Relaxed structures: Ga4Al4Sb5As3

Biaxial strain was applied to Ga4Al4Sb5As3 in the (11-20) plane. Positive strain is tensile. Indices refer to the conventional cell of the ordered crystal (P3m1). The atoms and the rest of the lattice relaxed, so that the only stress is the imposed one.

Ga4Al4Sb5As3 (P3m1), -0.75% biaxial strain in the (11-20) plane, relaxed in r2SCAN (VASP):
{"group": "Cm", "cell": {"a": 7.244, "b": 4.235, "c": 27.595, "beta": 90.0}, "sites": [["Al", "2a", 0.0005, 0, 0.3833], ["Al", "2a", 0.1666, 0.5, 0.252], ["Al", "2a", 0.4995, 0.5, 0.861], ["Al", "2a", 0.4997, 0.5, 0.6296], ["As", "2a", 0.0016, 0, 0.7188], ["As", "2a", 0.1651, 0.5, 0.8355], ["As", "2a", 0.1653, 0.5, 0.6033], ["Ga", "2a", 0.0003, 0, 0.1216], ["Ga", "2a", 0.1659, 0.5, 0.9921], ["Ga", "2a", 0.1667, 0.5, 0.5142], ["Ga", "2a", 0.1673, 0.5, 0.7459], ["Sb", "2a", 0.001, 0, 0.9579], ["Sb", "2a", 0.0016, 0, 0.4796], ["Sb", "2a", 0.0017, 0, 0.2172], ["Sb", "2a", 0.1651, 0.5, 0.0877], ["Sb", "2a", 0.1655, 0.5, 0.3482]]}

Ga4Al4Sb5As3 (P3m1), -0.75% biaxial strain in the (11-20) plane, relaxed in PBEsol (VASP):
{"group": "Cm", "cell": {"a": 7.231, "b": 4.229, "c": 27.514, "beta": 90.0}, "sites": [["Al", "2a", 0.0001, 0, 0.3834], ["Al", "2a", 0.1664, 0.5, 0.2519], ["Al", "2a", 0.4993, 0.5, 0.6295], ["Al", "2a", 0.4994, 0.5, 0.861], ["As", "2a", 0.002, 0, 0.7192], ["As", "2a", 0.1648, 0.5, 0.6034], ["As", "2a", 0.1648, 0.5, 0.8356], ["Ga", "2a", 0.0009, 0, 0.1214], ["Ga", "2a", 0.1663, 0.5, 0.992], ["Ga", "2a", 0.1666, 0.5, 0.5142], ["Ga", "2a", 0.1676, 0.5, 0.7459], ["Sb", "2a", 0.0015, 0, 0.958], ["Sb", "2a", 0.0016, 0, 0.4798], ["Sb", "2a", 0.0017, 0, 0.2169], ["Sb", "2a", 0.1649, 0.5, 0.3482], ["Sb", "2a", 0.1655, 0.5, 0.0876]]}

Ga4Al4Sb5As3 (P3m1), -0.75% biaxial strain in the (11-20) plane, relaxed in optPBE-vdW (VASP):
{"group": "Cm", "cell": {"a": 7.348, "b": 4.295, "c": 28.005, "beta": 90.0}, "sites": [["Al", "2a", 0.0004, 0, 0.3829], ["Al", "2a", 0.1665, 0.5, 0.2523], ["Al", "2a", 0.4994, 0.5, 0.8614], ["Al", "2a", 0.4994, 0.5, 0.6292], ["As", "2a", 0.0016, 0, 0.7184], ["As", "2a", 0.165, 0.5, 0.8358], ["As", "2a", 0.1651, 0.5, 0.6029], ["Ga", "2a", 0.0007, 0, 0.1222], ["Ga", "2a", 0.1662, 0.5, 0.9924], ["Ga", "2a", 0.1666, 0.5, 0.5135], ["Ga", "2a", 0.1673, 0.5, 0.7458], ["Sb", "2a", 0.0012, 0, 0.958], ["Sb", "2a", 0.0015, 0, 0.4788], ["Sb", "2a", 0.0016, 0, 0.2179], ["Sb", "2a", 0.1654, 0.5, 0.3483], ["Sb", "2a", 0.1654, 0.5, 0.0881]]}

Ga4Al4Sb5As3 (P3m1), -1.5% biaxial strain in the (11-20) plane, relaxed in r2SCAN (VASP):
{"group": "Cm", "cell": {"a": 7.19, "b": 4.255, "c": 27.386, "beta": 90.0}, "sites": [["Al", "2a", 0.0002, 0, 0.3832], ["Al", "2a", 0.167, 0.5, 0.2519], ["Al", "2a", 0.4987, 0.5, 0.8609], ["Al", "2a", 0.4991, 0.5, 0.6294], ["As", "2a", 0.0034, 0, 0.7189], ["As", "2a", 0.1632, 0.5, 0.8357], ["As", "2a", 0.1636, 0.5, 0.6034], ["Ga", "2a", 0.1662, 0.5, 0.9921], ["Ga", "2a", 0.1672, 0.5, 0.514], ["Ga", "2a", 0.168, 0.5, 0.7458], ["Ga", "2a", 0.4998, 0.5, 0.1216], ["Sb", "2a", 0.0029, 0, 0.958], ["Sb", "2a", 0.0037, 0, 0.4796], ["Sb", "2a", 0.0039, 0, 0.2173], ["Sb", "2a", 0.1631, 0.5, 0.0879], ["Sb", "2a", 0.1635, 0.5, 0.3483]]}

Ga4Al4Sb5As3 (P3m1), -1.5% biaxial strain in the (11-20) plane, relaxed in PBEsol (VASP):
{"group": "Cm", "cell": {"a": 7.176, "b": 4.252, "c": 27.306, "beta": 90.0}, "sites": [["Al", "2a", 0.1671, 0.5, 0.2518], ["Al", "2a", 0.4983, 0.5, 0.8608], ["Al", "2a", 0.4984, 0.5, 0.6294], ["Al", "2a", 0.4993, 0.5, 0.3833], ["As", "2a", 0.0043, 0, 0.7194], ["As", "2a", 0.1624, 0.5, 0.8358], ["As", "2a", 0.1625, 0.5, 0.6037], ["Ga", "2a", 0.0005, 0, 0.1213], ["Ga", "2a", 0.1669, 0.5, 0.5142], ["Ga", "2a", 0.1672, 0.5, 0.9919], ["Ga", "2a", 0.1688, 0.5, 0.7458], ["Sb", "2a", 0.0036, 0, 0.4799], ["Sb", "2a", 0.004, 0, 0.958], ["Sb", "2a", 0.0042, 0, 0.217], ["Sb", "2a", 0.1623, 0.5, 0.3483], ["Sb", "2a", 0.1636, 0.5, 0.0877]]}

Ga4Al4Sb5As3 (P3m1), -1.5% biaxial strain in the (11-20) plane, relaxed in optPBE-vdW (VASP):
{"group": "Cm", "cell": {"a": 7.293, "b": 4.316, "c": 27.793, "beta": 90.0}, "sites": [["Al", "2a", 0.1671, 0.5, 0.2522], ["Al", "2a", 0.4985, 0.5, 0.8612], ["Al", "2a", 0.4985, 0.5, 0.6291], ["Al", "2a", 0.4999, 0.5, 0.3828], ["As", "2a", 0.0035, 0, 0.7186], ["As", "2a", 0.163, 0.5, 0.836], ["As", "2a", 0.1631, 0.5, 0.6032], ["Ga", "2a", 0.0006, 0, 0.1221], ["Ga", "2a", 0.1668, 0.5, 0.5135], ["Ga", "2a", 0.1668, 0.5, 0.9922], ["Ga", "2a", 0.1682, 0.5, 0.7457], ["Sb", "2a", 0.0032, 0, 0.479], ["Sb", "2a", 0.0034, 0, 0.958], ["Sb", "2a", 0.0038, 0, 0.218], ["Sb", "2a", 0.1633, 0.5, 0.3484], ["Sb", "2a", 0.1638, 0.5, 0.0881]]}

Ga4Al4Sb5As3 (P3m1), -2.25% biaxial strain in the (11-20) plane, relaxed in r2SCAN (VASP):
{"group": "Cm", "cell": {"a": 7.135, "b": 4.278, "c": 27.178, "beta": 90.0}, "sites": [["Al", "2a", 0.1673, 0.5, 0.2518], ["Al", "2a", 0.4973, 0.5, 0.6293], ["Al", "2a", 0.4977, 0.5, 0.8607], ["Al", "2a", 0.4984, 0.5, 0.3831], ["As", "2a", 0.0056, 0, 0.7192], ["As", "2a", 0.1604, 0.5, 0.6037], ["As", "2a", 0.1607, 0.5, 0.836], ["Ga", "2a", 0.0013, 0, 0.1214], ["Ga", "2a", 0.1666, 0.5, 0.514], ["Ga", "2a", 0.1685, 0.5, 0.9917], ["Ga", "2a", 0.1691, 0.5, 0.7458], ["Sb", "2a", 0.0048, 0, 0.4798], ["Sb", "2a", 0.0061, 0, 0.2174], ["Sb", "2a", 0.0068, 0, 0.958], ["Sb", "2a", 0.1598, 0.5, 0.3484], ["Sb", "2a", 0.1628, 0.5, 0.0878]]}

Ga4Al4Sb5As3 (P3m1), -2.25% biaxial strain in the (11-20) plane, relaxed in PBEsol (VASP):
{"group": "Cm", "cell": {"a": 7.122, "b": 4.277, "c": 27.099, "beta": 90.0}, "sites": [["Al", "2a", 0.1692, 0.5, 0.2516], ["Al", "2a", 0.4967, 0.5, 0.8605], ["Al", "2a", 0.4967, 0.5, 0.6293], ["Al", "2a", 0.4975, 0.5, 0.3832], ["As", "2a", 0.0068, 0, 0.7196], ["As", "2a", 0.1593, 0.5, 0.836], ["As", "2a", 0.1594, 0.5, 0.604], ["Ga", "2a", 0.1677, 0.5, 0.5141], ["Ga", "2a", 0.1688, 0.5, 0.9916], ["Ga", "2a", 0.1699, 0.5, 0.7457], ["Ga", "2a", 0.4998, 0.5, 0.1211], ["Sb", "2a", 0.0062, 0, 0.4801], ["Sb", "2a", 0.0074, 0, 0.958], ["Sb", "2a", 0.0083, 0, 0.2171], ["Sb", "2a", 0.1586, 0.5, 0.3484], ["Sb", "2a", 0.161, 0.5, 0.0877]]}

Ga4Al4Sb5As3 (P3m1), -2.25% biaxial strain in the (11-20) plane, relaxed in optPBE-vdW (VASP):
{"group": "Cm", "cell": {"a": 7.237, "b": 4.339, "c": 27.581, "beta": 90.0}, "sites": [["Al", "2a", 0.168, 0.5, 0.2521], ["Al", "2a", 0.4973, 0.5, 0.629], ["Al", "2a", 0.4975, 0.5, 0.861], ["Al", "2a", 0.4985, 0.5, 0.3827], ["As", "2a", 0.0058, 0, 0.7188], ["As", "2a", 0.1606, 0.5, 0.6034], ["As", "2a", 0.1607, 0.5, 0.8361], ["Ga", "2a", 0.0002, 0, 0.122], ["Ga", "2a", 0.167, 0.5, 0.5134], ["Ga", "2a", 0.1684, 0.5, 0.992], ["Ga", "2a", 0.1693, 0.5, 0.7457], ["Sb", "2a", 0.0051, 0, 0.4791], ["Sb", "2a", 0.0066, 0, 0.2181], ["Sb", "2a", 0.0066, 0, 0.958], ["Sb", "2a", 0.1601, 0.5, 0.3485], ["Sb", "2a", 0.1618, 0.5, 0.0882]]}

Ga4Al4Sb5As3 (P3m1), -2.25% biaxial strain in the (11-20) plane, other dimensions held, relaxed in r2SCAN (VASP):
{"group": "Cm", "cell": {"a": 7.135, "b": 4.214, "c": 27.178, "beta": 90.0}, "sites": [["Al", "2a", 0.1663, 0.5, 0.2519], ["Al", "2a", 0.4985, 0.5, 0.6295], ["Al", "2a", 0.4986, 0.5, 0.8606], ["Al", "2a", 0.4989, 0.5, 0.3834], ["As", "2a", 0.0039, 0, 0.7191], ["As", "2a", 0.1629, 0.5, 0.6038], ["As", "2a", 0.163, 0.5, 0.8357], ["Ga", "2a", 0.0013, 0, 0.1215], ["Ga", "2a", 0.167, 0.5, 0.5144], ["Ga", "2a", 0.1672, 0.5, 0.9918], ["Ga", "2a", 0.1687, 0.5, 0.7459], ["Sb", "2a", 0.0031, 0, 0.2171], ["Sb", "2a", 0.0032, 0, 0.4798], ["Sb", "2a", 0.0037, 0, 0.9577], ["Sb", "2a", 0.1623, 0.5, 0.3483], ["Sb", "2a", 0.1646, 0.5, 0.0875]]}

Ga4Al4Sb5As3 (P3m1), -2.25% biaxial strain in the (11-20) plane, other dimensions held, relaxed in PBEsol (VASP):
{"group": "Cm", "cell": {"a": 7.122, "b": 4.206, "c": 27.099, "beta": 90.0}, "sites": [["Al", "2a", 0.1677, 0.5, 0.2518], ["Al", "2a", 0.4982, 0.5, 0.8606], ["Al", "2a", 0.4983, 0.5, 0.6295], ["Al", "2a", 0.4986, 0.5, 0.3835], ["As", "2a", 0.0042, 0, 0.7195], ["As", "2a", 0.1624, 0.5, 0.8358], ["As", "2a", 0.1625, 0.5, 0.604], ["Ga", "2a", 0.0002, 0, 0.1212], ["Ga", "2a", 0.1674, 0.5, 0.9918], ["Ga", "2a", 0.1674, 0.5, 0.5144], ["Ga", "2a", 0.1688, 0.5, 0.7458], ["Sb", "2a", 0.0038, 0, 0.48], ["Sb", "2a", 0.0039, 0, 0.9577], ["Sb", "2a", 0.0044, 0, 0.2168], ["Sb", "2a", 0.162, 0.5, 0.3483], ["Sb", "2a", 0.1635, 0.5, 0.0874]]}

Ga4Al4Sb5As3 (P3m1), -2.25% biaxial strain in the (11-20) plane, other dimensions held, relaxed in optPBE-vdW (VASP):
{"group": "Cm", "cell": {"a": 7.237, "b": 4.274, "c": 27.581, "beta": 90.0}, "sites": [["Al", "2a", 0.1672, 0.5, 0.2522], ["Al", "2a", 0.4985, 0.5, 0.6292], ["Al", "2a", 0.4986, 0.5, 0.861], ["Al", "2a", 0.4991, 0.5, 0.383], ["As", "2a", 0.0036, 0, 0.7187], ["As", "2a", 0.163, 0.5, 0.6034], ["As", "2a", 0.1631, 0.5, 0.836], ["Ga", "2a", 0.0007, 0, 0.122], ["Ga", "2a", 0.1668, 0.5, 0.5137], ["Ga", "2a", 0.1672, 0.5, 0.9921], ["Ga", "2a", 0.1683, 0.5, 0.7458], ["Sb", "2a", 0.0031, 0, 0.4791], ["Sb", "2a", 0.0036, 0, 0.9578], ["Sb", "2a", 0.0038, 0, 0.2178], ["Sb", "2a", 0.1627, 0.5, 0.3483], ["Sb", "2a", 0.1641, 0.5, 0.0879]]}
